Crystal record: Zr8CuNiGa2 (P422)

Zr8CuNiGa2 was derived from Zr4NiGa (P4/mcc) by replacing 50% of the Ni by Cu in an ordered pattern.

Method
r2SCAN: meta-GGA DFT (our DFT code), gave the structure
HSE06: hybrid DFT (our DFT code), relaxed for itself
PBEsol: plane-wave DFT (our DFT code), relaxed for itself
PET-OMat-S: machine-learned potential, relaxed for itself

Computing times, on virtual CPUs of a shared Intel Xeon server
Method | k-points | One run
r2SCAN (our DFT code) | 5×5×6 | 2.5 min on 1 CPU
PBEsol (our DFT code) | 5×5×6 | 76 s on 1 CPU
r2SCAN+rVV10 (our DFT code) | 5×5×6 | 2.4 min on 1 CPU
MS-B86bl (VASP) | 5×5×6 | not given
HSE12s (our DFT code) | 5×5×6 | 2.2 min on 8 CPUs
HSE06 (our DFT code) | 5×5×6 | 2 min on 8 CPUs
PET-OMat-S | n/a | under 1 s on 1 CPU
One run is the wall time to compute the 12-atom cell from scratch, at fixed geometry with those k-points, plus any analysis of its bands, orbitals and charges, which differs between methods.

The properties listed below are for a state with no moment on Ni. HSE06 tends to make a metal's bands too wide and its moments too large, so a GGA is often nearer to measurement. The density of states is a broadened average over interpolated bands, and can be 20% or more from the value at the Fermi level itself.

Structure
The crystal is tetragonal (P422). Its primitive cell in fractional coordinates:
a, b, c = 6.665, 6.665, 5.289 Å; α, β, γ = 90°, 90°, 90°
Cu 0 0 0.25
Ni 0 0 0.75
Ga 0.5 0.5 0.25
Ga 0.5 0.5 0.75
Zr 0.1523 0.3373 0.9988
Zr 0.8477 0.6627 0.9988
Zr 0.6627 0.1523 0.9988
Zr 0.3373 0.8477 0.9988
Zr 0.1523 0.6627 0.5012
Zr 0.8477 0.3373 0.5012
Zr 0.6627 0.8477 0.5012
Zr 0.3373 0.1523 0.5012

Properties
Property | r2SCAN | HSE06 | PBEsol | PET-OMat-S
Formation energy (eV/atom) | −0.348 | −0.307 | −0.347 | −0.320
Volume per atom (Å³) | 19.58 | 19.60 | 18.91 | 19.55
Density of states within 0.4 eV of E_F (states/eV per atom) | 1.16 | 0.92 | 1.21 | n/a

It has no band gap in r2SCAN, and the states at the Fermi level are mainly Zr d. It has none in HSE12s or HSE06 either.

Stability
At 0 K, r2SCAN finds it unstable against strain. Its r2SCAN energy of mixing from Zr4NiGa and Zr4CuGa in the P4/mcc structure is +4 meV/atom.